Relaxed structures: CuBiS2

Films of CuBiS2 with (010) faces were cut to different thicknesses. Each has the bulk's composition, and bare surfaces. The in-plane lattice was held at the bulk's, and all atoms relaxed.

CuBiS2 (Pnma), relaxed in PBEsol (GPAW):
{"group": "Pnma", "cell": {"a": 6.166, "b": 3.886, "c": 14.208}, "sites": [["Bi", "4c", 0.229, 0.25, 0.9403], ["Cu", "4c", 0.2459, 0.25, 0.1703], ["S", "4c", 0.121, 0.75, 0.8197], ["S", "4c", 0.1384, 0.25, 0.5978]]}

The (010) surface of CuBiS2 (Pnma), 3.9 Å film, relaxed in PBEsol (GPAW):
16
Lattice="14.2074 0 0 0 6.166 0 0 0 14.9428" pbc="T T F"
S 4.392 1.682 6.18
S 2.712 4.765 6.18
S 8.115 1.395 6.731
S 13.196 4.478 6.731
Bi 13.031 1.725 6.847
Bi 8.28 4.808 6.847
Cu 2.508 0.677 6.95
Cu 4.595 3.76 6.95
Cu 9.612 2.406 7.993
Cu 11.699 5.489 7.993
Bi 5.927 1.358 8.096
Bi 1.176 4.441 8.096
S 1.011 1.688 8.212
S 6.093 4.771 8.212
S 11.495 1.401 8.763
S 9.816 4.484 8.763

The (010) surface of CuBiS2 (Pnma), 5.8 Å film, relaxed in PBEsol (GPAW):
24
Lattice="14.2074 0 0 0 6.166 0 0 0 16.8857" pbc="T T F"
S 8.791 1.128 6.446
S 4.942 2.133 6.405
S 12.521 4.211 6.446
S 2.162 5.216 6.405
Bi 13.343 1.906 6.518
Bi 7.968 4.989 6.518
Cu 3.554 0.587 6.916
Cu 3.55 3.67 6.916
S 11.819 0.945 8.443
Cu 9.696 1.695 8.443
Bi 6.554 1.947 8.443
S 0.953 2.359 8.443
S 9.492 4.028 8.443
Cu 11.616 4.778 8.443
Bi 0.55 5.03 8.443
S 6.15 5.442 8.443
Cu 3.554 0.587 9.969
Cu 3.55 3.67 9.969
S 8.791 1.128 10.439
Bi 13.343 1.906 10.368
S 12.521 4.211 10.439
Bi 7.968 4.989 10.368
S 4.942 2.133 10.481
S 2.162 5.216 10.481

The (010) surface of CuBiS2 (Pnma), 7.8 Å film, relaxed in PBEsol (GPAW):
32
Lattice="14.2074 0 0 0 6.166 0 0 0 18.8285" pbc="T T F"
S 4.457 2.195 6.186
S 2.647 5.278 6.186
S 8.6 0.968 6.579
S 12.711 4.051 6.579
Bi 13.291 1.64 6.896
Bi 8.02 4.723 6.896
Cu 2.646 1.155 7.04
Cu 4.458 4.238 7.04
Bi 6.193 1.779 7.94
Bi 0.91 4.862 7.94
S 1.223 2.194 8.386
S 5.881 5.277 8.386
Cu 9.523 1.702 8.522
Cu 11.788 4.785 8.522
S 11.636 0.873 8.737
S 9.675 3.956 8.737
S 4.532 2.21 10.092
S 2.572 5.293 10.092
Cu 2.419 1.381 10.307
Cu 4.684 4.464 10.307
S 8.326 0.889 10.443
S 12.985 3.972 10.443
Bi 13.297 1.304 10.888
Bi 8.014 4.387 10.888
Cu 9.749 1.928 11.789
Cu 11.562 5.011 11.789
Bi 6.187 1.443 11.933
Bi 0.917 4.526 11.933
S 1.497 2.115 12.249
S 5.607 5.198 12.249
S 11.561 0.888 12.642
S 9.75 3.971 12.642

The (010) surface of CuBiS2 (Pnma), 9.7 Å film, relaxed in PBEsol (GPAW):
40
Lattice="14.2074 0 0 0 6.166 0 0 0 20.7714" pbc="T T F"
S 8.384 0.953 6.501
S 4.578 2.237 6.495
S 12.927 4.036 6.501
S 2.526 5.32 6.495
Bi 13.572 1.651 6.651
Bi 7.739 4.734 6.651
Cu 2.771 1.201 7.293
Cu 4.333 4.284 7.293
S 11.692 0.789 8.259
Cu 9.554 1.587 8.345
Bi 6.259 1.792 8.325
S 9.619 3.872 8.259
Cu 11.757 4.67 8.345
Bi 0.844 4.875 8.325
S 1.237 2.217 8.544
S 5.867 5.3 8.544
S 8.754 0.902 10.386
Cu 2.43 1.346 10.386
Bi 13.17 1.506 10.386
S 4.522 2.176 10.386
S 12.557 3.985 10.386
Cu 4.674 4.429 10.386
Bi 8.142 4.589 10.386
S 2.582 5.259 10.386
S 1.237 2.217 12.228
S 5.867 5.3 12.228
Cu 9.554 1.587 12.426
Bi 6.259 1.792 12.447
Cu 11.757 4.67 12.426
Bi 0.844 4.875 12.447
S 11.692 0.789 12.513
S 9.619 3.872 12.513
Cu 2.771 1.201 13.479
Cu 4.333 4.284 13.479
Bi 13.572 1.651 14.12
Bi 7.739 4.734 14.12
S 8.384 0.953 14.271
S 4.578 2.237 14.277
S 12.927 4.036 14.271
S 2.526 5.32 14.277
